Relaxed structures: TiMoAlC

One point defect at a time was put into TiMoAlC: C-on-Al antisite; Mo vacancy. The perfect cell has 32 atoms. Its lattice was held, and the atoms relaxed.

TiMoAlC (P63mc), relaxed in r2SCAN (our DFT code):
{"group": "P6_3mc", "cell": {"a": 3.016, "c": 13.584}, "sites": [["Al", "2b", "1/3", "2/3", 0.7519], ["C", "2a", 0, 0, 0.0006], ["Mo", "2b", "1/3", "2/3", 0.4119], ["Ti", "2b", "1/3", "2/3", 0.0856]]}

TiMoAlC (P63mc), relaxed in vdW-DF3-opt2 (Quantum ESPRESSO):
{"group": "P6_3mc", "cell": {"a": 3.017, "c": 13.519}, "sites": [["Al", "2b", "1/3", "2/3", 0.7515], ["C", "2a", 0, 0, 0.0007], ["Mo", "2b", "1/3", "2/3", 0.4119], ["Ti", "2b", "1/3", "2/3", 0.0859]]}

A neutral C-on-Al antisite in TiMoAlC (P63mc), 32-atom cell, relaxed in r2SCAN (our DFT code):
{"group": "P3m1", "cell": {"a": 6.031, "c": 13.584}, "sites": [["Al", "1c", "2/3", "1/3", 0.2513], ["Al", "3d", 0.1678, 0.3355, 0.2518], ["Al", "3d", 0.5053, 0.0106, 0.7508], ["C", "1a", 0, 0, 0.7802], ["C", "1b", "1/3", "2/3", 0.5059], ["C", "1b", "1/3", "2/3", 0.9901], ["C", "3d", 0.3306, 0.1653, 0.504], ["C", "3d", 0.3315, 0.1657, 0.9963], ["Mo", "1a", 0, 0, 0.4142], ["Mo", "1c", "2/3", "1/3", 0.9095], ["Mo", "3d", 0.0018, 0.5009, 0.4155], ["Mo", "3d", 0.1571, 0.3142, 0.9032], ["Ti", "1a", 0, 0, 0.0835], ["Ti", "1c", "2/3", "1/3", 0.5873], ["Ti", "3d", 0.0038, 0.5019, 0.0795], ["Ti", "3d", 0.1653, 0.3306, 0.5915]]}

A neutral C-on-Al antisite in TiMoAlC (P63mc), 32-atom cell, relaxed in PBEsol (our DFT code):
{"group": "P3m1", "cell": {"a": 6.005, "c": 13.498}, "sites": [["Al", "1c", "2/3", "1/3", 0.2509], ["Al", "3d", 0.1677, 0.3354, 0.2515], ["Al", "3d", 0.5054, 0.0107, 0.7506], ["C", "1a", 0, 0, 0.7823], ["C", "1b", "1/3", "2/3", 0.5059], ["C", "1b", "1/3", "2/3", 0.9898], ["C", "3d", 0.3309, 0.1654, 0.5037], ["C", "3d", 0.3316, 0.1658, 0.9962], ["Mo", "1a", 0, 0, 0.4145], ["Mo", "1c", "2/3", "1/3", 0.9101], ["Mo", "3d", 0.0018, 0.5009, 0.4158], ["Mo", "3d", 0.1577, 0.3154, 0.9037], ["Ti", "1a", 0, 0, 0.0831], ["Ti", "1c", "2/3", "1/3", 0.587], ["Ti", "3d", 0.0037, 0.5019, 0.0794], ["Ti", "3d", 0.1649, 0.3299, 0.5912]]}

A neutral C-on-Al antisite in TiMoAlC (P63mc), 32-atom cell, relaxed in vdW-DF3-opt2 (Quantum ESPRESSO):
{"group": "P3m1", "cell": {"a": 6.035, "c": 13.519}, "sites": [["Al", "1c", "2/3", "1/3", 0.251], ["Al", "3d", 0.1678, 0.3356, 0.2515], ["Al", "3d", 0.5056, 0.0112, 0.7506], ["C", "1a", 0, 0, 0.7765], ["C", "1b", "1/3", "2/3", 0.5069], ["C", "1b", "1/3", "2/3", 0.9893], ["C", "3d", 0.3307, 0.1653, 0.5044], ["C", "3d", 0.3314, 0.1657, 0.9961], ["Mo", "1a", 0, 0, 0.4145], ["Mo", "1c", "2/3", "1/3", 0.9095], ["Mo", "3d", 0.0022, 0.5011, 0.4159], ["Mo", "3d", 0.1576, 0.3152, 0.9028], ["Ti", "1a", 0, 0, 0.0833], ["Ti", "1c", "2/3", "1/3", 0.5876], ["Ti", "3d", 0.0039, 0.502, 0.0796], ["Ti", "3d", 0.1646, 0.3293, 0.5927]]}

A neutral Mo vacancy in TiMoAlC (P63mc), 32-atom cell, relaxed in r2SCAN (our DFT code):
{"group": "P3m1", "cell": {"a": 6.031, "c": 13.584}, "sites": [["Al", "1a", 0, 0, 0.2508], ["Al", "1b", "1/3", "2/3", 0.7555], ["Al", "3d", 0.3254, 0.1627, 0.754], ["Al", "3d", 0.5018, 0.0035, 0.2516], ["C", "1c", "2/3", "1/3", 0.5004], ["C", "1c", "2/3", "1/3", 0.9975], ["C", "3d", 0.1669, 0.3337, 0.5011], ["C", "3d", 0.1706, 0.3413, 0.9984], ["Mo", "1b", "1/3", "2/3", 0.4112], ["Mo", "3d", 0.0068, 0.5034, 0.9151], ["Mo", "3d", 0.3323, 0.1661, 0.4122], ["Ti", "1a", 0, 0, 0.5865], ["Ti", "1b", "1/3", "2/3", 0.0904], ["Ti", "3d", 0.3261, 0.1631, 0.0806], ["Ti", "3d", 0.5002, 0.0004, 0.5854]]}

A neutral Mo vacancy in TiMoAlC (P63mc), 32-atom cell, relaxed in PBEsol (our DFT code):
{"group": "P3m1", "cell": {"a": 6.005, "c": 13.498}, "sites": [["Al", "1a", 0, 0, 0.2508], ["Al", "1b", "1/3", "2/3", 0.755], ["Al", "3d", 0.3254, 0.1627, 0.7542], ["Al", "3d", 0.5014, 0.0029, 0.2513], ["C", "1c", "2/3", "1/3", 0.5005], ["C", "1c", "2/3", "1/3", 0.998], ["C", "3d", 0.1669, 0.3337, 0.5012], ["C", "3d", 0.1693, 0.3386, 0.9976], ["Mo", "1b", "1/3", "2/3", 0.412], ["Mo", "3d", 0.0062, 0.5031, 0.9152], ["Mo", "3d", 0.3325, 0.1662, 0.4128], ["Ti", "1a", 0, 0, 0.586], ["Ti", "1b", "1/3", "2/3", 0.0895], ["Ti", "3d", 0.3267, 0.1633, 0.0809], ["Ti", "3d", 0.5003, 0.0005, 0.5854]]}

A neutral Mo vacancy in TiMoAlC (P63mc), 32-atom cell, relaxed in vdW-DF3-opt2 (Quantum ESPRESSO):
{"group": "P3m1", "cell": {"a": 6.035, "c": 13.519}, "sites": [["Al", "1b", "1/3", "2/3", 0.2506], ["Al", "1c", "2/3", "1/3", 0.7549], ["Al", "3d", 0.1715, 0.343, 0.7543], ["Al", "3d", 0.3302, 0.1651, 0.251], ["C", "1a", 0, 0, 0.5007], ["C", "1a", 0, 0, 0.998], ["C", "3d", 0.5002, 0.0005, 0.5014], ["C", "3d", 0.5026, 0.0052, 0.9976], ["Mo", "1c", "2/3", "1/3", 0.4115], ["Mo", "3d", 0.1671, 0.3342, 0.4123], ["Mo", "3d", 0.3395, 0.1698, 0.9147], ["Ti", "1b", "1/3", "2/3", 0.5865], ["Ti", "1c", "2/3", "1/3", 0.0899], ["Ti", "3d", 0.1701, 0.3402, 0.0811], ["Ti", "3d", 0.3328, 0.1664, 0.5859]]}
